Relaxed structures: TiSiC2

In TiSiC2, every Ti atom was replaced by Hf or W. Each began in the structure of TiSiC2, and the atoms and the lattice relaxed within its symmetry.

TiSiC2 (Pmc21), relaxed in vdW-DF3-opt2 (Quantum ESPRESSO):
{"group": "Pmc2_1", "cell": {"a": 3.246, "b": 5.932, "c": 4.734}, "sites": [["C", "2a", 0, 0.3217, 0.0915], ["C", "2b", 0.5, 0.1396, 0.6111], ["Si", "2b", 0.5, 0.1648, 0.0089], ["Ti", "2a", 0, 0.3294, 0.5385]]}

HfSiC2 (Pmc21), relaxed in vdW-DF3-opt2 (Quantum ESPRESSO):
{"group": "Pmc2_1", "cell": {"a": 3.341, "b": 6.196, "c": 4.92}, "sites": [["C", "2a", 0, 0.3165, 0.081], ["C", "2b", 0.5, 0.1259, 0.6261], ["Hf", "2a", 0, 0.3234, 0.5372], ["Si", "2b", 0.5, 0.1595, 0.0057]]}

WSiC2 (Pmc21), relaxed in PBEsol (Quantum ESPRESSO):
{"group": "Pmc2_1", "cell": {"a": 3.196, "b": 6.183, "c": 4.422}, "sites": [["C", "2a", 0, 0.3046, 0.0785], ["C", "2b", 0.5, 0.1417, 0.5824], ["Si", "2b", 0.5, 0.1556, 0.0203], ["W", "2a", 0, 0.3506, 0.5689]]}

WSiC2 (Pmc21), relaxed in vdW-DF3-opt2 (Quantum ESPRESSO):
{"group": "Pmc2_1", "cell": {"a": 3.208, "b": 6.193, "c": 4.485}, "sites": [["C", "2a", 0, 0.3015, 0.0807], ["C", "2b", 0.5, 0.1441, 0.5854], ["Si", "2b", 0.5, 0.1534, 0.0155], ["W", "2a", 0, 0.3527, 0.5684]]}

WSiC2 (Pmc21), held on the lattice of TiSiC2, relaxed in r2SCAN (VASP):
{"group": "Pmc2_1", "cell": {"a": 3.233, "b": 5.875, "c": 4.824}, "sites": [["C", "2a", 0, 0.2878, 0.0877], ["C", "2b", 0.5, 0.1537, 0.6001], ["Si", "2b", 0.5, 0.1496, 0.9949], ["W", "2a", 0, 0.3579, 0.5673]]}

WSiC2 (Pmc21), held on the lattice of TiSiC2, relaxed in PBEsol (Quantum ESPRESSO) (doubtful: it relaxed to a cell whose proportions differ from the given one's by over 8%):
{"group": "Pmc2_1", "cell": {"a": 3.26, "b": 5.976, "c": 4.528}, "sites": [["C", "2a", 0, 0.2955, 0.0832], ["C", "2b", 0.5, 0.1496, 0.587], ["Si", "2b", 0.5, 0.1546, 0.0103], ["W", "2a", 0, 0.3521, 0.5695]]}

WSiC2 (Pmc21), held on the lattice of TiSiC2, relaxed in vdW-DF3-opt2 (Quantum ESPRESSO):
{"group": "Pmc2_1", "cell": {"a": 3.246, "b": 5.932, "c": 4.734}, "sites": [["C", "2a", 0, 0.2906, 0.0883], ["C", "2b", 0.5, 0.1528, 0.5949], ["Si", "2b", 0.5, 0.1514, 0.9999], ["W", "2a", 0, 0.3564, 0.567]]}
